Relaxed structures from a DFT study of interstitial B in Si3N4 (P63/m)

They can include metastable forms and reference structures, such as a clean host or a free molecule. Learned potentials proposed many of the starting structures, and made any amorphous part.

A periodic cell (BN96Si72, charge +1), relaxed in r2SCAN:
169
Lattice="0 13.1731 0 11.4083 6.5866 0 -3.8028 6.5866 -11.6244" pbc="T T T"
N -2.507 8.574 -10.897
N 1.017 11.027 -10.897
N 3.796 10.975 -10.899
Si -2.235 11.617 -10.896
Si 5.383 11.62 -10.897
Si 2.426 12.032 -10.897
N -2.41 13.346 -10.895
N 5.164 13.379 -10.899
Si 7.521 13.83 -10.907
N 1.377 15.151 -10.897
Si -0.217 15.843 -10.892
B 7.383 16.043 -10.893
N -2.738 17.511 -10.897
N 7.579 17.499 -10.896
N 0.004 17.563 -10.895
N 4.806 17.591 -10.898
Si 1.588 18.249 -10.899
Si -1.375 18.587 -10.897
Si 6.222 18.585 -10.898
N 1.41 19.973 -10.901
N 5.179 21.727 -10.9
Si 3.595 22.428 -10.902
N 6.702 15.26 -9.609
N -1.416 6.399 -9.457
N 0.018 8.801 -9.466
N 6.242 11.201 -9.455
Si 5.143 14.356 -9.453
N 6.2 19.542 -9.45
Si -1.552 8.135 -9.432
N 2.789 8.768 -9.446
Si 0.217 10.522 -9.446
N -1.387 11.178 -9.445
N 2.409 12.98 -9.442
Si -2.421 14.308 -9.442
Si 2.202 14.701 -9.441
N -1.016 15.331 -9.436
N 3.797 15.398 -9.446
Si 3.997 17.118 -9.446
N 2.419 17.806 -9.444
Si 1.396 20.918 -9.447
Si 6.014 21.267 -9.447
N 7.607 21.938 -9.442
Si 7.828 23.647 -9.448
Si -1.388 5.435 -7.992
N -2.404 8.552 -7.997
Si 3.602 9.266 -7.992
N 1.02 11.012 -7.993
N 3.814 10.988 -7.996
Si -2.212 11.644 -7.99
Si 5.407 11.661 -8
Si 2.429 12.024 -7.989
N -2.391 13.367 -7.982
N 5.241 13.401 -8.018
N 1.376 15.15 -7.987
Si -0.214 15.847 -7.98
Si 7.43 15.829 -8.041
N 7.602 17.543 -8.023
N -0.009 17.569 -7.995
N 4.828 17.572 -7.998
Si 1.583 18.247 -7.989
Si 6.227 18.598 -7.996
N 1.405 19.972 -7.994
N 5.181 21.726 -7.996
N 8.623 24.171 -7.997
N 6.605 15.345 -6.585
N -1.411 6.379 -6.538
Si 1.39 7.747 -6.539
Si -1.577 8.102 -6.531
N 0.008 8.787 -6.546
N 2.79 8.77 -6.54
Si 0.212 10.505 -6.538
Si 7.817 10.498 -6.54
N -1.379 11.198 -6.535
N 6.236 11.216 -6.545
N 2.403 12.971 -6.536
Si 5.193 14.337 -6.547
Si 2.212 14.695 -6.535
N -1.016 15.349 -6.519
N 3.807 15.369 -6.542
Si 4.011 17.087 -6.539
N 2.427 17.793 -6.541
N 6.204 19.549 -6.546
Si 8.991 20.913 -6.53
Si 6.018 21.276 -6.543
N 7.609 21.954 -6.539
N 0.002 4.391 -5.074
Si 1.593 5.069 -5.084
Si -1.381 5.428 -5.082
N 1.414 6.794 -5.088
N 5.183 8.556 -5.089
Si 3.598 9.262 -5.084
N 1.018 11.002 -5.084
N 3.808 10.98 -5.083
N 8.626 10.993 -5.085
Si 5.398 11.66 -5.09
Si 2.425 12.017 -5.085
N 5.221 13.388 -5.096
N 1.381 15.143 -5.078
N 8.986 15.14 -5.089
Si -0.203 15.848 -5.062
Si 7.404 15.85 -5.109
N 4.821 17.587 -5.088
N 7.609 17.566 -5.097
Si 9.2 18.245 -5.081
Si 6.227 18.605 -5.089
N 9.023 19.971 -5.07
N -1 2.169 -3.585
N 2.425 4.61 -3.631
N 6.205 6.383 -3.636
Si 1.384 7.74 -3.632
Si 6.017 8.108 -3.636
N 0.002 8.783 -3.634
N 2.787 8.763 -3.631
N 7.611 8.782 -3.626
Si 0.211 10.5 -3.631
Si 7.815 10.499 -3.632
N 6.232 11.21 -3.633
N 2.394 12.968 -3.629
N 10.004 12.961 -3.627
Si 5.195 14.336 -3.641
Si 2.224 14.69 -3.637
Si 9.82 14.688 -3.631
N 3.81 15.372 -3.629
N 6.594 15.359 -3.649
Si 4.015 17.09 -3.633
N 10.037 17.799 -3.625
Si 8.995 20.922 -3.621
Si 1.59 5.057 -2.177
Si 6.23 5.439 -2.182
N 1.41 6.78 -2.181
N 5.18 8.564 -2.182
Si 3.59 9.261 -2.176
N 1.017 11 -2.173
N 3.795 10.983 -2.169
N 8.632 10.985 -2.174
Si 5.386 11.662 -2.186
Si 2.416 12.023 -2.176
Si 10.031 12.011 -2.175
N 5.21 13.388 -2.186
N 1.399 15.139 -2.171
N 8.983 15.139 -2.18
Si 7.405 15.853 -2.191
N 4.822 17.599 -2.178
N 7.615 17.574 -2.179
Si 9.208 18.245 -2.17
N 9.041 19.985 -2.151
Si -0.176 2.654 -2.128
N -0.004 4.368 -2.146
Si 4.02 3.935 -0.724
N 2.416 4.591 -0.722
N 6.213 6.393 -0.728
Si 1.381 7.722 -0.723
Si 8.943 7.769 -0.719
Si 6.005 8.115 -0.729
N 2.787 8.744 -0.723
N 0 8.766 -0.729
N 7.6 8.813 -0.725
Si 0.223 10.475 -0.722
Si 7.8 10.532 -0.726
N 6.223 11.221 -0.73
N 2.387 12.986 -0.712
N 10.003 12.955 -0.722
Si 5.201 14.331 -0.73
Si 2.253 14.723 -0.737
Si 9.816 14.68 -0.728
N 3.822 15.387 -0.707
N 6.593 15.355 -0.736
N 10.043 17.787 -0.715
N 10.507 8.669 -0.559

A periodic cell (BN96Si72, charge -1, atomic moments summing to 0.9 μB), relaxed in r2SCAN:
169
Lattice="0 13.1731 0 11.4083 6.5866 0 -3.8028 6.5866 -11.6244" pbc="T T T"
Si -3.546 6.793 -10.901
N -2.527 8.487 -10.896
N 1.021 11.014 -10.895
N 3.798 10.964 -10.899
Si -2.252 11.594 -10.893
Si 5.386 11.646 -10.897
Si 2.434 12.025 -10.896
N -2.407 13.337 -10.891
N 5.071 13.368 -10.896
N 1.378 15.152 -10.895
Si -0.219 15.866 -10.89
B 7.31 15.953 -10.894
N -2.697 17.382 -10.896
N 7.591 17.469 -10.895
N -0.023 17.579 -10.895
N 4.79 17.61 -10.898
Si 1.572 18.237 -10.899
Si 6.24 18.55 -10.897
Si -1.44 18.652 -10.895
N 1.441 19.969 -10.902
N 5.172 21.703 -10.899
Si 3.593 22.422 -10.903
N 6.591 15.448 -9.558
N 0.007 8.796 -9.457
N 6.227 11.15 -9.455
Si 5.218 14.368 -9.48
N 6.208 19.528 -9.451
N -1.229 6.396 -9.384
Si -1.578 8.106 -9.429
N 2.785 8.766 -9.442
Si 0.215 10.508 -9.445
N -1.38 11.181 -9.44
N 2.384 12.967 -9.44
Si -2.412 14.298 -9.438
Si 2.22 14.695 -9.443
N -1.004 15.315 -9.431
N 3.807 15.38 -9.436
Si 4.011 17.094 -9.446
N 2.419 17.786 -9.444
Si 1.382 20.908 -9.447
Si 6.011 21.248 -9.447
N 7.604 21.912 -9.424
Si 7.831 23.624 -9.448
Si 7.396 15.858 -8.07
Si -1.345 5.421 -7.979
N -2.426 8.556 -7.994
Si 3.602 9.266 -7.994
N 1.023 10.999 -7.988
N 3.815 10.987 -7.994
Si -2.203 11.644 -7.983
Si 5.413 11.663 -8.01
Si 2.426 12.021 -7.993
N -2.373 13.368 -7.972
N 5.254 13.396 -8.023
N 1.386 15.131 -7.981
Si -0.2 15.826 -7.978
N 0.017 17.538 -7.963
N 4.818 17.595 -7.987
N 7.616 17.57 -7.986
Si 1.599 18.234 -7.988
Si 6.231 18.598 -7.993
N 1.439 19.963 -7.986
N 5.177 21.712 -7.992
N 8.642 24.166 -8.002
N 6.243 11.206 -6.551
Si 5.207 14.334 -6.562
N 6.6 15.362 -6.58
N -1.402 6.373 -6.525
Si 1.396 7.739 -6.54
Si -1.59 8.097 -6.543
N 0.007 8.773 -6.545
N 2.792 8.77 -6.537
Si 0.216 10.491 -6.536
Si 7.829 10.5 -6.546
N -1.364 11.2 -6.526
N 2.404 12.965 -6.537
Si 2.223 14.689 -6.532
N -1.007 15.339 -6.514
N 3.815 15.365 -6.535
Si 4.021 17.083 -6.538
N 2.436 17.784 -6.531
N 6.207 19.551 -6.537
Si 8.998 20.91 -6.522
Si 6.023 21.275 -6.541
N 7.616 21.954 -6.537
N 0.009 4.388 -5.072
Si 1.599 5.064 -5.081
Si -1.373 5.426 -5.077
N 1.42 6.79 -5.085
N 5.189 8.553 -5.086
Si 3.604 9.26 -5.083
N 1.026 10.991 -5.083
N 3.814 10.977 -5.091
N 8.632 10.994 -5.087
Si 5.407 11.655 -5.098
Si 2.429 12.011 -5.09
N 5.234 13.382 -5.105
N 1.382 15.136 -5.078
N 8.985 15.139 -5.09
Si -0.203 15.844 -5.054
Si 7.403 15.851 -5.115
N 4.829 17.581 -5.082
N 7.618 17.567 -5.088
Si 9.209 18.242 -5.073
Si 6.234 18.601 -5.086
N 9.031 19.968 -5.062
N 6.594 15.361 -3.653
N -1.004 2.184 -3.587
N 2.438 4.61 -3.631
N 6.207 6.378 -3.634
Si 1.39 7.738 -3.631
Si 6.029 8.103 -3.632
N 0.007 8.781 -3.633
N 2.796 8.752 -3.633
N 7.619 8.779 -3.631
Si 0.223 10.5 -3.621
Si 7.823 10.497 -3.633
N 6.239 11.2 -3.645
N 2.401 12.959 -3.643
N 10.007 12.966 -3.629
Si 5.201 14.326 -3.645
Si 2.213 14.684 -3.624
Si 9.821 14.689 -3.634
N 3.81 15.359 -3.628
Si 4.02 17.078 -3.63
N 10.046 17.793 -3.62
Si 9.009 20.919 -3.604
N 0.008 4.397 -2.179
Si 1.597 5.058 -2.177
Si 6.229 5.434 -2.177
N 1.427 6.782 -2.184
N 5.19 8.544 -2.182
Si 3.605 9.24 -2.175
N 1.036 10.994 -2.166
N 3.821 10.951 -2.201
N 8.62 11.009 -2.183
Si 5.403 11.648 -2.187
Si 2.459 12.007 -2.188
Si 10.033 12.012 -2.175
N 5.242 13.377 -2.196
N 1.376 15.142 -2.174
N 8.978 15.126 -2.183
Si 7.402 15.852 -2.19
N 4.825 17.586 -2.178
N 7.617 17.573 -2.181
Si 9.215 18.249 -2.16
Si -0.212 2.684 -2.097
N 9.054 19.981 -2.145
N 2.575 12.983 -0.783
Si 4.018 3.921 -0.72
N 2.422 4.594 -0.721
N 6.187 6.38 -0.729
Si 1.389 7.713 -0.719
Si 9.022 7.781 -0.689
Si 6.025 8.108 -0.722
N -0.003 8.74 -0.744
N 2.799 8.728 -0.724
N 7.611 8.792 -0.731
Si 0.225 10.452 -0.72
Si 7.813 10.507 -0.725
N 6.222 11.201 -0.73
N 10.009 12.943 -0.718
Si 5.185 14.321 -0.733
Si 2.225 14.693 -0.739
Si 9.812 14.663 -0.727
N 3.81 15.382 -0.715
N 6.587 15.352 -0.739
N 10.028 17.736 -0.714
N 10.395 8.86 -0.608

A periodic cell (BN96Si72, charge -3), relaxed in r2SCAN:
169
Lattice="0 13.1731 0 11.4083 6.5866 0 -3.8028 6.5866 -11.6244" pbc="T T T"
B -3.452 10.863 -11.275
Si 6.329 18.555 -11.062
N 1.163 10.916 -10.853
N 3.85 10.971 -10.904
Si 5.422 11.671 -10.904
Si -1.912 11.856 -10.865
Si 2.479 12.013 -10.895
N 5.161 13.377 -10.891
N 1.354 15.124 -10.897
Si 7.428 15.698 -10.869
Si -0.215 15.878 -10.894
N -2.76 17.635 -10.9
N 0.017 17.583 -10.899
N 4.818 17.606 -10.922
Si 1.595 18.268 -10.897
Si -1.346 18.672 -10.935
N 1.402 19.994 -10.904
N 5.189 21.75 -10.91
Si 3.594 22.431 -10.91
N -2.52 8.181 -10.811
N -2.327 13.54 -10.848
Si 2.213 14.689 -9.455
N 3.793 15.383 -9.451
Si 4.035 17.106 -9.473
N 6.263 19.523 -9.527
Si 6.041 21.25 -9.484
Si 7.843 23.71 -9.451
Si -1.581 8.028 -9.435
N -0.004 8.78 -9.432
Si 0.299 10.483 -9.42
N 6.265 11.246 -9.449
N -1.153 11.384 -9.365
N 2.424 12.963 -9.441
Si 5.16 14.323 -9.437
Si -2.408 14.408 -9.41
N 6.561 15.298 -9.395
N -1.005 15.417 -9.41
N 2.444 17.814 -9.441
N -1.29 19.505 -9.403
Si 1.381 20.914 -9.439
N 2.802 21.915 -9.447
N 7.603 22.002 -9.428
N 7.665 17.563 -8.053
Si 6.268 18.598 -8.059
Si -1.331 5.408 -7.974
N -2.405 8.541 -7.99
Si 3.616 9.233 -8
N 1.114 10.934 -7.953
N 3.843 10.951 -8.009
Si -2.149 11.694 -8.002
Si 5.417 11.655 -7.998
Si 2.47 12 -7.993
N -2.396 13.414 -7.978
N 5.187 13.368 -7.981
N 1.386 15.121 -7.998
Si 7.423 15.841 -8.015
Si -0.183 15.854 -7.961
N 0.049 17.554 -7.959
N 4.847 17.59 -8.007
Si 1.623 18.245 -7.968
N 1.431 19.967 -7.978
N 5.196 21.689 -8.017
N 8.649 24.178 -7.985
N 2.435 12.953 -6.552
Si 2.229 14.681 -6.551
N 3.819 15.372 -6.556
N 6.22 19.535 -6.575
Si 6.033 21.258 -6.558
N -1.393 6.382 -6.539
Si 1.396 7.725 -6.513
Si -1.575 8.105 -6.542
N 2.81 8.73 -6.541
N 0.019 8.775 -6.528
Si 0.239 10.49 -6.53
Si 7.836 10.5 -6.539
N -1.337 11.229 -6.535
N 6.252 11.205 -6.549
Si 5.201 14.335 -6.545
N -1.007 15.355 -6.524
N 6.603 15.361 -6.549
Si 4.031 17.094 -6.543
N 2.455 17.804 -6.507
Si 9.003 20.928 -6.521
N 7.613 21.959 -6.536
N 0.013 4.392 -5.146
Si -1.367 5.437 -5.083
N 1.417 6.781 -5.055
N 5.19 8.526 -5.102
Si 3.606 9.228 -5.085
N 3.833 10.938 -5.128
N 1.045 10.99 -5.085
N 8.629 11.001 -5.09
Si 5.407 11.65 -5.097
Si 2.464 11.983 -5.108
N 5.238 13.377 -5.099
N 1.378 15.114 -5.125
N 9 15.209 -5.117
Si 7.404 15.865 -5.1
N 4.825 17.583 -5.082
N 7.618 17.579 -5.101
Si 9.216 18.259 -5.087
Si 6.225 18.604 -5.104
N 9.02 19.977 -5.077
Si 1.602 5.047 -5.015
Si -0.207 15.847 -5.045
N 6.204 6.382 -3.652
N 2.505 12.917 -3.691
N 9.89 13.047 -3.699
Si 2.207 14.62 -3.678
Si 9.811 14.753 -3.655
N 6.601 15.346 -3.652
N 3.798 15.352 -3.661
N -1.025 2.21 -3.612
Si 1.371 7.708 -3.579
Si 6.025 8.101 -3.639
N 2.785 8.749 -3.631
N 0.012 8.801 -3.632
N 7.604 8.785 -3.641
Si 0.24 10.514 -3.624
Si 7.812 10.498 -3.638
N 6.224 11.209 -3.643
Si 5.185 14.332 -3.643
Si 4.001 17.073 -3.613
N 10.06 17.813 -3.638
Si 9.023 20.949 -3.62
N 2.415 4.584 -3.548
N -0.155 4.506 -2.491
Si 9.946 12.082 -2.26
N 1.262 14.848 -2.334
Si 6.251 5.431 -2.201
N 5.169 8.542 -2.193
Si 3.596 9.28 -2.188
N 1.045 11.036 -2.184
N 3.821 10.986 -2.2
N 8.553 11.039 -2.191
Si 5.399 11.676 -2.18
Si 2.459 12.072 -2.171
N 5.215 13.404 -2.18
N 8.986 15.223 -2.204
Si 7.381 15.866 -2.186
N 4.924 17.518 -2.217
N 7.632 17.575 -2.188
Si 9.215 18.26 -2.187
N 8.967 19.965 -2.19
Si -0.114 2.775 -2.067
N 1.348 6.783 -2.133
Si 1.523 4.927 -1.974
N 1.098 3.463 -0.887
Si 2.058 1.761 -0.757
N 2.484 13.032 -0.75
N 9.895 13.034 -0.811
Si 9.816 14.736 -0.758
Si 4.097 4.015 -0.713
N 2.854 5.153 -0.681
N 6.2 6.37 -0.732
Si 8.955 7.745 -0.733
Si 1.391 7.778 -0.726
Si 5.992 8.096 -0.733
N 10.335 8.705 -0.713
N 0.002 8.83 -0.725
N 2.786 8.819 -0.736
N 7.567 8.785 -0.735
Si 0.239 10.54 -0.729
Si 7.806 10.505 -0.732
N 6.221 11.217 -0.723
Si 5.099 14.38 -0.732
N 6.571 15.35 -0.735
N 3.745 15.478 -0.73
N 10.063 17.834 -0.733

A periodic cell (BN96Si72, charge -2, atomic moments summing to 0.4 μB), relaxed in r2SCAN:
169
Lattice="0 13.1731 0 11.4083 6.5866 0 -3.8028 6.5866 -11.6244" pbc="T T T"
Si -3.49 6.7 -10.885
N -2.531 8.476 -10.893
N 1.035 11.023 -10.895
N 3.824 10.973 -10.899
Si -2.253 11.59 -10.89
Si 5.426 11.683 -10.897
Si 2.457 12.031 -10.897
N -2.408 13.334 -10.887
N 4.987 13.38 -10.895
N 1.363 15.168 -10.892
Si -0.244 15.9 -10.888
B 7.321 15.931 -10.893
N -2.69 17.291 -10.896
N 7.592 17.462 -10.893
N -0.062 17.607 -10.893
N 4.783 17.612 -10.895
Si 1.536 18.239 -10.899
Si 6.24 18.538 -10.892
Si -1.54 18.737 -10.897
N 1.46 19.975 -10.902
N 5.168 21.691 -10.898
Si 3.595 22.434 -10.902
N 6.586 15.46 -9.555
N 0.012 8.806 -9.456
Si 0.222 10.512 -9.451
Si 5.222 14.369 -9.486
Si 7.834 23.608 -9.45
Si -1.571 8.089 -9.424
N 2.782 8.773 -9.442
N 6.221 11.125 -9.446
N -1.376 11.185 -9.439
N 2.38 12.971 -9.437
Si -2.411 14.296 -9.433
Si 2.214 14.7 -9.448
N -1.004 15.312 -9.422
N 3.804 15.381 -9.428
Si 4 17.093 -9.446
N 2.408 17.784 -9.448
N 6.201 19.521 -9.449
Si 1.377 20.907 -9.447
Si 6.005 21.242 -9.444
N 7.596 21.894 -9.404
N -1.121 6.419 -9.322
Si 7.395 15.856 -8.074
Si -1.328 5.422 -7.973
N -2.428 8.557 -7.99
Si 3.595 9.265 -7.994
N 1.023 10.998 -7.986
N 3.814 10.985 -7.991
Si -2.203 11.641 -7.983
Si 5.414 11.658 -8.013
Si 2.426 12.02 -7.995
N -2.373 13.363 -7.966
N 5.26 13.393 -8.027
N 1.386 15.129 -7.979
Si -0.2 15.822 -7.971
N 4.811 17.597 -7.987
N 7.615 17.569 -7.984
Si 1.601 18.232 -7.987
Si 6.228 18.594 -7.992
N 1.471 19.963 -7.98
N 5.168 21.704 -7.988
N 8.648 24.165 -8.003
N 0.026 17.529 -7.941
Si 7.833 10.501 -6.551
N 6.244 11.204 -6.551
Si 5.212 14.332 -6.569
N 6.603 15.364 -6.579
N -1.404 6.364 -6.507
Si 1.401 7.733 -6.537
Si -1.591 8.086 -6.545
N 0.007 8.763 -6.545
N 2.79 8.772 -6.531
Si 0.219 10.482 -6.536
N -1.362 11.193 -6.527
N 2.405 12.964 -6.541
Si 2.225 14.688 -6.532
N -1.006 15.334 -6.506
N 3.819 15.362 -6.534
Si 4.022 17.081 -6.535
N 2.438 17.78 -6.527
N 6.207 19.55 -6.536
Si 8.997 20.909 -6.52
Si 6.022 21.274 -6.54
N 7.615 21.954 -6.532
N 0.01 4.383 -5.062
Si 1.601 5.057 -5.078
Si -1.373 5.42 -5.067
N 1.424 6.784 -5.083
N 5.188 8.552 -5.085
Si 3.604 9.261 -5.082
N 1.027 10.982 -5.083
N 3.818 10.977 -5.096
N 8.633 10.986 -5.084
Si 5.411 11.655 -5.097
Si 2.428 12.007 -5.098
N 5.242 13.383 -5.109
N 1.386 15.135 -5.076
N 8.989 15.136 -5.088
Si 7.408 15.851 -5.116
N 4.834 17.577 -5.081
N 7.622 17.567 -5.09
Si 9.214 18.24 -5.074
Si 6.236 18.6 -5.085
N 9.03 19.964 -5.061
Si -0.2 15.839 -5.047
N 2.4 12.953 -3.659
N 6.595 15.367 -3.656
N -1.004 2.181 -3.583
N 2.44 4.605 -3.628
N 6.209 6.378 -3.635
Si 1.389 7.731 -3.628
Si 6.027 8.102 -3.63
N 2.794 8.747 -3.635
N 0.008 8.778 -3.634
N 7.62 8.773 -3.629
Si 0.226 10.5 -3.616
Si 7.823 10.491 -3.632
N 6.242 11.196 -3.646
N 10.008 12.96 -3.62
Si 5.207 14.327 -3.648
Si 2.215 14.677 -3.62
Si 9.822 14.684 -3.63
N 3.813 15.357 -3.627
Si 4.024 17.075 -3.626
N 10.046 17.792 -3.619
Si 9.011 20.915 -3.6
N 0.009 4.392 -2.173
Si 1.599 5.052 -2.173
Si 6.231 5.437 -2.175
N 1.429 6.775 -2.183
N 5.189 8.541 -2.182
Si 3.604 9.236 -2.175
N 3.829 10.943 -2.22
N 1.045 10.993 -2.165
N 8.615 11.007 -2.181
Si 5.405 11.649 -2.187
Si 2.477 12.012 -2.193
Si 10.032 12.006 -2.167
N 5.278 13.381 -2.205
N 1.377 15.142 -2.173
N 8.972 15.119 -2.183
Si 7.399 15.853 -2.188
N 4.829 17.589 -2.178
N 7.617 17.573 -2.186
Si 9.216 18.247 -2.156
Si -0.209 2.678 -2.09
N 9.057 19.981 -2.14
N -0.01 8.721 -0.761
N 2.689 13.005 -0.843
Si 4.025 3.926 -0.715
N 2.426 4.598 -0.717
N 6.182 6.387 -0.731
Si 1.39 7.708 -0.717
Si 9.021 7.782 -0.679
Si 6.016 8.115 -0.713
N 2.797 8.724 -0.728
N 7.605 8.796 -0.736
Si 0.229 10.435 -0.718
Si 7.803 10.509 -0.721
N 6.211 11.199 -0.725
N 10.004 12.932 -0.711
Si 5.179 14.321 -0.735
Si 2.232 14.675 -0.739
Si 9.808 14.653 -0.726
N 3.814 15.393 -0.714
N 6.585 15.361 -0.738
N 10.027 17.716 -0.724
N 10.389 8.865 -0.61

A periodic cell (BN96Si72, atomic moments summing to 0.4 μB), relaxed in r2SCAN:
169
Lattice="0 13.1731 0 11.4083 6.5866 0 -3.8028 6.5866 -11.6244" pbc="T T T"
Si -3.721 7.098 -11.44
N -2.483 8.504 -10.926
N 1.014 11.01 -10.893
N 3.794 10.97 -10.894
Si -2.257 11.592 -10.891
Si 5.381 11.642 -10.893
Si 2.423 12.023 -10.891
N -2.422 13.335 -10.89
N 5.097 13.375 -10.898
N 1.381 15.131 -10.891
Si -0.206 15.824 -10.887
N -2.726 17.516 -10.9
N 0.029 17.535 -10.887
N 7.564 17.478 -10.891
N 4.794 17.607 -10.897
Si 1.605 18.241 -10.893
Si -1.333 18.572 -10.894
Si 6.225 18.581 -10.892
N 1.426 19.966 -10.898
N 5.174 21.72 -10.896
Si 3.592 22.427 -10.899
B 7.237 16.015 -10.834
N -1.384 6.367 -9.451
Si -1.6 8.096 -9.456
N -0.01 8.781 -9.463
N 6.238 11.197 -9.454
Si 5.206 14.37 -9.465
N 6.585 15.448 -9.541
Si 7.828 23.659 -9.451
N 2.78 8.767 -9.442
Si 0.204 10.5 -9.444
N -1.392 11.178 -9.439
N 2.39 12.967 -9.436
Si -2.424 14.306 -9.441
Si 2.218 14.691 -9.437
N -1.013 15.321 -9.434
N 3.804 15.38 -9.44
Si 4.012 17.095 -9.439
N 2.429 17.794 -9.436
N 6.202 19.547 -9.446
Si 1.38 20.915 -9.446
Si 6.014 21.269 -9.446
N 7.607 21.943 -9.443
Si 7.394 15.865 -8.051
Si -1.379 5.424 -7.992
N -2.44 8.541 -8.01
Si 3.597 9.269 -7.992
N 1.016 10.996 -7.99
N 3.813 10.989 -7.992
Si -2.209 11.653 -7.982
Si 5.408 11.671 -8.004
Si 2.421 12.018 -7.988
N -2.384 13.377 -7.976
N 5.252 13.405 -8.017
N 1.379 15.141 -7.985
Si -0.209 15.836 -7.978
N -0.001 17.555 -7.985
N 4.818 17.597 -7.986
N 7.611 17.576 -7.988
Si 1.589 18.24 -7.987
Si 6.227 18.606 -7.989
N 1.408 19.967 -7.991
N 5.177 21.726 -7.993
N 8.627 24.165 -7.995
Si -1.597 8.101 -6.551
Si 5.2 14.342 -6.553
N 6.595 15.367 -6.571
N -1.41 6.376 -6.541
Si 1.383 7.744 -6.539
N -0.003 8.781 -6.546
N 2.786 8.768 -6.537
Si 0.211 10.498 -6.533
Si 7.818 10.499 -6.541
N -1.371 11.205 -6.528
N 6.236 11.212 -6.547
N 2.398 12.967 -6.534
Si 2.216 14.692 -6.534
N -1.013 15.348 -6.514
N 3.807 15.37 -6.539
Si 4.013 17.09 -6.536
N 2.426 17.791 -6.534
N 6.2 19.557 -6.537
Si 8.991 20.917 -6.524
Si 6.016 21.28 -6.539
N 7.608 21.956 -6.535
N 0.002 4.39 -5.07
Si 1.593 5.07 -5.08
Si -1.379 5.43 -5.084
N 1.409 6.795 -5.085
N 5.182 8.559 -5.085
Si 3.596 9.263 -5.082
N 1.022 10.997 -5.08
N 3.809 10.98 -5.083
N 8.628 10.994 -5.085
Si 5.401 11.66 -5.093
Si 2.425 12.018 -5.081
N 5.227 13.386 -5.1
N 1.379 15.14 -5.079
N 8.982 15.14 -5.094
Si -0.204 15.846 -5.054
Si 7.401 15.856 -5.109
N 4.822 17.59 -5.083
N 7.612 17.572 -5.085
Si 9.203 18.247 -5.074
Si 6.228 18.607 -5.085
N 9.027 19.973 -5.065
N -1 2.174 -3.577
N 2.429 4.617 -3.628
N 6.204 6.383 -3.632
Si 1.382 7.739 -3.628
Si 6.019 8.106 -3.633
N 0.002 8.785 -3.63
N 2.787 8.756 -3.63
N 7.612 8.783 -3.626
Si 0.215 10.503 -3.623
Si 7.82 10.499 -3.632
N 6.237 11.206 -3.638
N 2.401 12.967 -3.625
N 10.003 12.965 -3.629
Si 5.199 14.334 -3.644
Si 2.224 14.694 -3.634
Si 9.819 14.691 -3.638
N 3.814 15.37 -3.636
N 6.596 15.359 -3.647
Si 4.015 17.088 -3.631
N 10.04 17.801 -3.619
Si 9 20.922 -3.61
N -0.004 4.382 -2.151
Si 1.592 5.057 -2.172
Si 6.225 5.435 -2.179
N 1.41 6.781 -2.179
N 5.18 8.551 -2.18
Si 3.593 9.246 -2.174
N 1.028 11.001 -2.167
N 3.811 10.961 -2.184
N 8.63 10.992 -2.175
Si 5.395 11.656 -2.188
Si 2.443 12.011 -2.174
Si 10.03 12.017 -2.173
N 5.227 13.382 -2.193
N 8.983 15.134 -2.183
N 1.41 15.171 -2.181
Si 7.405 15.852 -2.188
N 4.818 17.596 -2.178
N 7.61 17.572 -2.179
Si 9.204 18.243 -2.163
Si -0.185 2.67 -2.11
N 9.03 19.982 -2.144
Si 4.017 3.925 -0.722
N 2.416 4.592 -0.718
N 6.199 6.383 -0.726
Si 1.379 7.716 -0.716
Si 8.93 7.766 -0.701
Si 6.005 8.104 -0.724
N 2.792 8.732 -0.717
N 0.003 8.766 -0.726
N 7.588 8.813 -0.73
Si 0.22 10.481 -0.72
Si 7.803 10.528 -0.724
N 6.226 11.218 -0.733
N 2.536 12.96 -0.718
N 10.004 12.958 -0.719
Si 5.2 14.324 -0.732
Si 2.256 14.701 -0.744
Si 9.816 14.683 -0.725
N 6.599 15.346 -0.735
N 3.831 15.381 -0.726
N 10.018 17.744 -0.713
N 10.447 8.733 -0.554
